Relaxed structures: Hf8Al

Films of Hf8Al were cut with (100), (110) or (101) faces. Each has the bulk's composition, and bare surfaces. Indices refer to the conventional cell of the ordered crystal (I4/mmm). On the cubic axes of the simpler crystal in which Al and Hf aren't told apart, (100) is of the type {110}, (110) is of the type {100} and (101) is of the type {311}. The in-plane lattice was held at the bulk's, and all atoms relaxed.

The (100) surface of Hf8Al (I4/mmm), 9.4 Å film, relaxed in r2SCAN (VASP):
18
Lattice="9.4413 0 0 0 4.3225 0 0 0 20.8312" pbc="T T F"
Hf 0 0 6.628
Hf 3.267 0 6.605
Hf 6.174 0 6.605
Hf 1.633 2.161 8.067
Al 4.721 2.161 8.083
Hf 7.809 2.161 8.067
Hf 0 0 9.603
Hf 3.18 0 9.601
Hf 6.261 0 9.601
Hf 1.54 2.161 11.23
Hf 4.721 2.161 11.228
Hf 7.901 2.161 11.23
Al 0 0 12.748
Hf 3.088 0 12.765
Hf 6.353 0 12.765
Hf 1.453 2.161 14.226
Hf 4.721 2.161 14.204
Hf 7.988 2.161 14.226

The (100) surface of Hf8Al (I4/mmm), 9.4 Å film, relaxed in PBEsol (VASP):
18
Lattice="9.3612 0 0 0 4.2623 0 0 0 20.8312" pbc="T T F"
Hf 0 0 6.673
Hf 3.232 0 6.655
Hf 6.129 0 6.655
Hf 1.621 2.131 8.098
Al 4.681 2.131 8.103
Hf 7.74 2.131 8.098
Hf 0 0 9.615
Hf 3.162 0 9.619
Hf 6.2 0 9.619
Hf 1.519 2.131 11.212
Hf 4.681 2.131 11.217
Hf 7.842 2.131 11.212
Al 0 0 12.728
Hf 3.06 0 12.733
Hf 6.302 0 12.733
Hf 1.448 2.131 14.176
Hf 4.681 2.131 14.158
Hf 7.913 2.131 14.176

The (110) surface of Hf8Al (I4/mmm), 13.2 Å film, relaxed in r2SCAN (VASP):
18
Lattice="7.0171 -0.0113 0 -1.3247 4.1145 0 0 0 24.011" pbc="T T F"
Hf 0 0 6.613
Hf 4.273 1.376 6.566
Hf 1.419 2.727 6.566
Hf 2.078 0.669 8.616
Al -0.662 2.057 8.629
Hf 3.615 3.434 8.616
Hf 0 0 10.883
Hf 4.24 1.365 10.884
Hf 1.453 2.738 10.884
Hf 2.115 0.681 13.127
Hf -0.662 2.057 13.128
Hf 3.577 3.422 13.127
Al 0 0 15.382
Hf 4.277 1.377 15.395
Hf 1.415 2.726 15.395
Hf 2.082 0.67 17.445
Hf -0.662 2.057 17.398
Hf 3.611 3.433 17.445

The (110) surface of Hf8Al (I4/mmm), 13.2 Å film, relaxed in PBEsol (VASP):
18
Lattice="6.954 0 0 -1.3063 4.0572 0 0 0 24.011" pbc="T T F"
Hf 0 0 6.641
Hf 4.226 1.361 6.605
Hf 1.422 2.697 6.605
Hf 2.045 0.659 8.651
Al -0.653 2.029 8.662
Hf 3.602 3.399 8.651
Hf 0 0 10.884
Hf 4.207 1.355 10.885
Hf 1.441 2.703 10.885
Hf 2.094 0.674 13.126
Hf -0.653 2.029 13.127
Hf 3.554 3.383 13.126
Al 0 0 15.349
Hf 4.256 1.37 15.36
Hf 1.392 2.687 15.36
Hf 2.075 0.668 17.406
Hf -0.653 2.029 17.37
Hf 3.573 3.389 17.406

The (101) surface of Hf8Al (I4/mmm), 7.8 Å film, relaxed in r2SCAN (VASP):
18
Lattice="7.0171 -0.0033 0 -0.6623 6.9858 0 0 0 19.4842" pbc="T T F"
Hf 1.345 0.8 6.685
Hf 3.668 3.044 6.668
Hf 5.685 5.568 6.685
Hf 0.82 3.504 7.738
Hf 2.943 5.837 7.738
Al 5.7 1.195 7.799
Hf 2.902 1.565 9.085
Hf 5.07 3.946 9.085
Hf 0.124 6.271 9.145
Hf 2.275 4.312 10.339
Hf 0.159 2.032 10.399
Hf 4.346 6.633 10.399
Hf 2.241 0.093 11.747
Al 4.378 2.398 11.685
Hf 6.472 4.743 11.747
Hf 6.41 0.549 12.816
Hf 1.716 2.797 12.799
Hf 3.731 5.011 12.799

The (101) surface of Hf8Al (I4/mmm), 7.8 Å film, relaxed in PBEsol (VASP):
18
Lattice="6.954 0 0 -0.6531 6.9233 0 0 0 19.4842" pbc="T T F"
Hf 1.369 0.782 6.724
Hf 3.642 3.015 6.736
Hf 5.651 5.487 6.724
Hf 0.801 3.455 7.743
Hf 2.937 5.802 7.743
Al 5.661 1.177 7.802
Hf 2.884 1.537 9.109
Hf 5.042 3.908 9.109
Hf 0.126 6.214 9.161
Hf 2.256 4.275 10.323
Hf 0.151 2.03 10.375
Hf 4.294 6.582 10.375
Hf 2.234 0.112 11.741
Al 4.329 2.389 11.682
Hf 6.399 4.688 11.741
Hf 6.348 0.552 12.748
Hf 1.666 2.784 12.76
Hf 3.685 5.003 12.76
